Relaxed structures: HgZn2Sn

Hydrostatic pressure was applied to HgZn2Sn. The atoms and the lattice relaxed at each pressure.

HgZn2Sn (F-43m), at 1 GPa, relaxed in PBEsol (VASP):
{"group": "F-43m", "cell": {"a": 6.835}, "sites": [["Hg", "4c", 0.25, 0.25, 0.25], ["Sn", "4a", 0, 0, 0], ["Zn", "4b", 0, 0, 0.5], ["Zn", "4d", 0.25, 0.25, 0.75]]}

HgZn2Sn (F-43m), at 2 GPa, relaxed in PBEsol (VASP):
{"group": "F-43m", "cell": {"a": 6.802}, "sites": [["Hg", "4c", 0.25, 0.25, 0.25], ["Sn", "4a", 0, 0, 0], ["Zn", "4b", 0, 0, 0.5], ["Zn", "4d", 0.25, 0.25, 0.75]]}

HgZn2Sn (F-43m), at 3 GPa, relaxed in PBEsol (VASP):
{"group": "F-43m", "cell": {"a": 6.771}, "sites": [["Hg", "4c", 0.25, 0.25, 0.25], ["Sn", "4a", 0, 0, 0], ["Zn", "4b", 0, 0, 0.5], ["Zn", "4d", 0.25, 0.25, 0.75]]}

HgZn2Sn (F-43m), at 4 GPa, relaxed in PBEsol (VASP):
{"group": "F-43m", "cell": {"a": 6.743}, "sites": [["Hg", "4c", 0.25, 0.25, 0.25], ["Sn", "4a", 0, 0, 0], ["Zn", "4b", 0, 0, 0.5], ["Zn", "4d", 0.25, 0.25, 0.75]]}
